Relaxed structures: Nb2W5C7

The amount of N in Nb2W5C7 was varied, by putting it in place of one C atom (site 2 of 4) in cells of 56 and 14 atoms. In each cell the atoms and the lattice relaxed.

Nb2W5C7 (P-6m2), relaxed in LDA (VASP):
{"group": "P-6m2", "cell": {"a": 2.919, "c": 19.83}, "sites": [["C", "1f", "2/3", "1/3", 0.5], ["C", "2i", "2/3", "1/3", 0.0704], ["C", "2i", "2/3", "1/3", 0.2103], ["C", "2i", "2/3", "1/3", 0.3605], ["Nb", "2g", 0, 0, 0.2856], ["W", "1a", 0, 0, 0], ["W", "2g", 0, 0, 0.1421], ["W", "2g", 0, 0, 0.429]]}

Nb2W5C7 (P-6m2), relaxed in HSE12s (our DFT code):
{"group": "P-6m2", "cell": {"a": 2.927, "c": 19.82}, "sites": [["C", "1f", "2/3", "1/3", 0.5], ["C", "2i", "2/3", "1/3", 0.0704], ["C", "2i", "2/3", "1/3", 0.2101], ["C", "2i", "2/3", "1/3", 0.3607], ["Nb", "2g", 0, 0, 0.2856], ["W", "1a", 0, 0, 0], ["W", "2g", 0, 0, 0.1421], ["W", "2g", 0, 0, 0.4289]]}

Nb2W5C7 (P-6m2), relaxed in rev-vdW-DF2 (CP2K):
{"group": "P-6m2", "cell": {"a": 2.945, "c": 20.019}, "sites": [["C", "1f", "2/3", "1/3", 0.5], ["C", "2i", "2/3", "1/3", 0.0702], ["C", "2i", "2/3", "1/3", 0.2094], ["C", "2i", "2/3", "1/3", 0.3611], ["Nb", "2g", 0, 0, 0.2855], ["W", "1a", 0, 0, 0], ["W", "2g", 0, 0, 0.1417], ["W", "2g", 0, 0, 0.4291]]}

N substituting for C (site 2 of 4) in Nb2W5C7 (P-6m2), 3.57% N, relaxed in r2SCAN (our DFT code):
{"group": "P3m1", "cell": {"a": 5.888, "c": 19.962}, "sites": [["C", "1a", 0, 0, 0.0696], ["C", "1a", 0, 0, 0.2095], ["C", "1a", 0, 0, 0.3609], ["C", "1a", 0, 0, 0.5], ["C", "1a", 0, 0, 0.6392], ["C", "1a", 0, 0, 0.791], ["C", "3d", 0, 0.5, 0.3609], ["C", "3d", 0, 0.5, 0.5], ["C", "3d", 0.0015, 0.5007, 0.0697], ["C", "3d", 0.0016, 0.5008, 0.7908], ["C", "3d", 0.5001, 0.0001, 0.6392], ["C", "3d", 0.5001, 0.0002, 0.9298], ["C", "3d", 0.5001, 0.0003, 0.2096], ["N", "1a", 0, 0, 0.9298], ["Nb", "1c", "2/3", "1/3", 0.2856], ["Nb", "1c", "2/3", "1/3", 0.7143], ["Nb", "3d", 0.1667, 0.3333, 0.2856], ["Nb", "3d", 0.1669, 0.3337, 0.7143], ["W", "1c", "2/3", "1/3", 0], ["W", "1c", "2/3", "1/3", 0.142], ["W", "1c", "2/3", "1/3", 0.4291], ["W", "1c", "2/3", "1/3", 0.571], ["W", "1c", "2/3", "1/3", 0.8583], ["W", "3d", 0.1666, 0.3333, 0.5709], ["W", "3d", 0.1667, 0.3334, 0.4291], ["W", "3d", 0.1667, 0.3335, 0.1419], ["W", "3d", 0.1671, 0.3341, 0.858], ["W", "3d", 0.1671, 0.3342, 0.0003]]}

N substituting for C (site 2 of 4) in Nb2W5C7 (P-6m2), 3.57% N, relaxed in PBEsol (our DFT code):
{"group": "P3m1", "cell": {"a": 5.854, "c": 19.891}, "sites": [["C", "1a", 0, 0, 0.0699], ["C", "1a", 0, 0, 0.2099], ["C", "1a", 0, 0, 0.3606], ["C", "1a", 0, 0, 0.5001], ["C", "1a", 0, 0, 0.6394], ["C", "1a", 0, 0, 0.7905], ["C", "3d", 0, 0.5, 0.3607], ["C", "3d", 0, 0.5, 0.5], ["C", "3d", 0.0014, 0.5007, 0.0699], ["C", "3d", 0.0015, 0.5007, 0.7904], ["C", "3d", 0.5001, 0.0001, 0.9296], ["C", "3d", 0.5001, 0.0001, 0.6394], ["C", "3d", 0.5001, 0.0003, 0.2099], ["N", "1a", 0, 0, 0.9297], ["Nb", "1c", "2/3", "1/3", 0.2855], ["Nb", "1c", "2/3", "1/3", 0.7144], ["Nb", "3d", 0.1667, 0.3333, 0.2855], ["Nb", "3d", 0.1668, 0.3337, 0.7144], ["W", "1c", "2/3", "1/3", 0.142], ["W", "1c", "2/3", "1/3", 0.429], ["W", "1c", "2/3", "1/3", 0.571], ["W", "1c", "2/3", "1/3", 0.8582], ["W", "1c", "2/3", "1/3", 0], ["W", "3d", 0.1666, 0.3333, 0.571], ["W", "3d", 0.1667, 0.3334, 0.429], ["W", "3d", 0.1667, 0.3335, 0.1419], ["W", "3d", 0.1669, 0.3338, 0.858], ["W", "3d", 0.167, 0.334, 0.0002]]}

N substituting for C (site 2 of 4) in Nb2W5C7 (P-6m2), 3.57% N, relaxed in r2SCAN+SOC (our DFT code):
{"group": "P3m1", "cell": {"a": 5.886, "c": 19.957}, "sites": [["C", "1a", 0, 0, 0.0696], ["C", "1a", 0, 0, 0.2095], ["C", "1a", 0, 0, 0.3609], ["C", "1a", 0, 0, 0.5], ["C", "1a", 0, 0, 0.6392], ["C", "1a", 0, 0, 0.791], ["C", "3d", 0, 0.5, 0.3609], ["C", "3d", 0.0014, 0.5007, 0.0697], ["C", "3d", 0.0015, 0.5008, 0.7907], ["C", "3d", 0.5, 0, 0.5], ["C", "3d", 0.5001, 0.0001, 0.6392], ["C", "3d", 0.5001, 0.0002, 0.9297], ["C", "3d", 0.5001, 0.0002, 0.2096], ["N", "1a", 0, 0, 0.9298], ["Nb", "1c", "2/3", "1/3", 0.2856], ["Nb", "1c", "2/3", "1/3", 0.7143], ["Nb", "3d", "1/6", 0.3333, 0.2856], ["Nb", "3d", 0.1669, 0.3337, 0.7143], ["W", "1c", "2/3", "1/3", 0.1419], ["W", "1c", "2/3", "1/3", 0.4291], ["W", "1c", "2/3", "1/3", 0.571], ["W", "1c", "2/3", "1/3", 0.8583], ["W", "1c", "2/3", "1/3", 0], ["W", "3d", 0.1666, 0.3333, 0.5709], ["W", "3d", 0.1667, 0.3334, 0.4291], ["W", "3d", 0.1667, 0.3335, 0.1419], ["W", "3d", 0.1671, 0.3341, 0.858], ["W", "3d", 0.1671, 0.3342, 0.0003]]}

N substituting for C (site 2 of 4) in Nb2W5C7 (P-6m2), 3.57% N, relaxed in HSE06 (our DFT code):
{"group": "P3m1", "cell": {"a": 5.859, "c": 19.87}, "sites": [["C", "1a", 0, 0, 0.0697], ["C", "1a", 0, 0, 0.2098], ["C", "1a", 0, 0, 0.3606], ["C", "1a", 0, 0, 0.5], ["C", "1a", 0, 0, 0.6394], ["C", "1a", 0, 0, 0.7906], ["C", "3d", 0, 0.5, 0.3606], ["C", "3d", 0.0014, 0.5007, 0.0697], ["C", "3d", 0.0015, 0.5008, 0.7905], ["C", "3d", 0.5, 0, 0.5], ["C", "3d", 0.5001, 0.0001, 0.6395], ["C", "3d", 0.5001, 0.0002, 0.9297], ["C", "3d", 0.5001, 0.0003, 0.2099], ["N", "1a", 0, 0, 0.9298], ["Nb", "1c", "2/3", "1/3", 0.2857], ["Nb", "1c", "2/3", "1/3", 0.7142], ["Nb", "3d", 0.1667, 0.3333, 0.2857], ["Nb", "3d", 0.167, 0.334, 0.7142], ["W", "1c", "2/3", "1/3", 0], ["W", "1c", "2/3", "1/3", 0.1421], ["W", "1c", "2/3", "1/3", 0.429], ["W", "1c", "2/3", "1/3", 0.571], ["W", "1c", "2/3", "1/3", 0.8582], ["W", "3d", 0.1666, 0.3332, 0.571], ["W", "3d", 0.1667, 0.3334, 0.429], ["W", "3d", 0.1667, 0.3334, 0.142], ["W", "3d", 0.167, 0.3339, 0.8579], ["W", "3d", 0.167, 0.334, 0.0002]]}

N substituting for C (site 2 of 4) in Nb2W5C7 (P-6m2), 3.57% N, relaxed in HSE12s (our DFT code):
{"group": "P3m1", "cell": {"a": 5.849, "c": 19.825}, "sites": [["C", "1a", 0, 0, 0.0697], ["C", "1a", 0, 0, 0.2098], ["C", "1a", 0, 0, 0.3607], ["C", "1a", 0, 0, 0.5], ["C", "1a", 0, 0, 0.6394], ["C", "1a", 0, 0, 0.7907], ["C", "3d", 0, 0.5, 0.3607], ["C", "3d", 0.0014, 0.5007, 0.0697], ["C", "3d", 0.0016, 0.5008, 0.7905], ["C", "3d", 0.5, 0, 0.5], ["C", "3d", 0.5001, 0.0001, 0.6394], ["C", "3d", 0.5001, 0.0002, 0.9297], ["C", "3d", 0.5001, 0.0002, 0.2098], ["N", "1a", 0, 0, 0.9298], ["Nb", "1c", "2/3", "1/3", 0.2857], ["Nb", "1c", "2/3", "1/3", 0.7142], ["Nb", "3d", 0.1667, 0.3333, 0.2857], ["Nb", "3d", 0.1669, 0.3339, 0.7142], ["W", "1c", "2/3", "1/3", 0.1421], ["W", "1c", "2/3", "1/3", 0.429], ["W", "1c", "2/3", "1/3", 0.571], ["W", "1c", "2/3", "1/3", 0.8582], ["W", "1c", "2/3", "1/3", 0], ["W", "3d", 0.1666, 0.3332, 0.571], ["W", "3d", 0.1667, 0.3333, 0.429], ["W", "3d", 0.1667, 0.3335, 0.142], ["W", "3d", 0.1669, 0.3339, 0.8579], ["W", "3d", 0.167, 0.334, 0.0002]]}

N substituting for C (site 2 of 4) in Nb2W5C7 (P-6m2), 14.3% N, relaxed in r2SCAN (our DFT code):
14
Lattice="2.9377 0 0 -1.4688 2.5441 0 0 0 19.977" pbc="T T T"
W 0 0 0.015
C 1.469 0.848 1.367
W 0 0 2.836
C 1.469 0.848 4.174
Nb 0 0 5.711
C 1.469 0.848 7.209
W 0 0 8.571
C 1.469 0.848 9.992
W 0 0 11.403
C 1.469 0.848 12.778
Nb 0 0 14.259
C 1.469 0.848 15.825
W 0 0 17.14
N 1.469 0.848 18.572

N substituting for C (site 2 of 4) in Nb2W5C7 (P-6m2), 14.3% N, relaxed in PBEsol (our DFT code):
14
Lattice="2.9217 0 0 -1.4609 2.5303 0 0 0 19.894" pbc="T T T"
W 0 0 0.01
C 1.461 0.843 1.365
W 0 0 2.822
C 1.461 0.843 4.164
Nb 0 0 5.686
C 1.461 0.843 7.173
W 0 0 8.534
C 1.461 0.843 9.951
W 0 0 11.359
C 1.461 0.843 12.732
Nb 0 0 14.205
C 1.461 0.843 15.749
W 0 0 17.07
N 1.461 0.843 18.492

N substituting for C (site 2 of 4) in Nb2W5C7 (P-6m2), 14.3% N, relaxed in LDA (VASP):
14
Lattice="2.9119 0 0 -1.456 2.5218 0 0 0 19.8267" pbc="T T T"
W 0 0 0.009
C 1.456 0.841 1.362
W 0 0 2.814
C 1.456 0.841 4.153
Nb 0 0 5.667
C 1.456 0.841 7.145
W 0 0 8.504
C 1.456 0.841 9.917
W 0 0 11.322
C 1.456 0.841 12.693
Nb 0 0 14.157
C 1.456 0.841 15.691
W 0 0 17.011
N 1.456 0.841 18.428

N substituting for C (site 2 of 4) in Nb2W5C7 (P-6m2), 14.3% N, relaxed in r2SCAN+SOC (our DFT code):
14
Lattice="2.9369 0 0 -1.4684 2.5434 0 0 0 19.9708" pbc="T T T"
W 0 0 0.015
C 1.468 0.848 1.367
W 0 0 2.834
C 1.468 0.848 4.173
Nb 0 0 5.709
C 1.468 0.848 7.206
W 0 0 8.568
C 1.468 0.848 9.989
W 0 0 11.4
C 1.468 0.848 12.774
Nb 0 0 14.255
C 1.468 0.848 15.819
W 0 0 17.134
N 1.468 0.848 18.567

N substituting for C (site 2 of 4) in Nb2W5C7 (P-6m2), 14.3% N, relaxed in HSE06 (our DFT code):
14
Lattice="2.9233 0 0 -1.4616 2.5316 0 0 0 19.8917" pbc="T T T"
W 0 0 0.014
C 1.462 0.844 1.364
W 0 0 2.824
C 1.462 0.844 4.162
Nb 0 0 5.684
C 1.462 0.844 7.17
W 0 0 8.532
C 1.462 0.844 9.945
W 0 0 11.356
C 1.462 0.844 12.726
Nb 0 0 14.2
C 1.462 0.844 15.756
W 0 0 17.069
N 1.462 0.844 18.494

N substituting for C (site 2 of 4) in Nb2W5C7 (P-6m2), 14.3% N, relaxed in HSE12s (our DFT code):
14
Lattice="2.9178 0 0 -1.4589 2.5269 0 0 0 19.8471" pbc="T T T"
W 0 0 0.014
C 1.459 0.842 1.36
W 0 0 2.817
C 1.459 0.842 4.152
Nb 0 0 5.672
C 1.459 0.842 7.155
W 0 0 8.513
C 1.459 0.842 9.923
W 0 0 11.331
C 1.459 0.842 12.697
Nb 0 0 14.168
C 1.459 0.842 15.722
W 0 0 17.031
N 1.459 0.842 18.452

N substituting for C (site 2 of 4) in Nb2W5C7 (P-6m2), 14.3% N, relaxed in rev-vdW-DF2 (CP2K):
14
Lattice="2.9371 0 0 -1.4685 2.5436 0 0 0 20.0233" pbc="T T T"
W 0 0 0.011
C 1.469 0.848 1.371
W 0 0 2.836
C 1.469 0.848 4.178
Nb 0 0 5.721
C 1.469 0.848 7.229
W 0 0 8.591
C 1.469 0.848 10.015
W 0 0 11.43
C 1.469 0.848 12.804
Nb 0 0 14.296
C 1.469 0.848 15.865
W 0 0 17.186
N 1.469 0.848 18.617
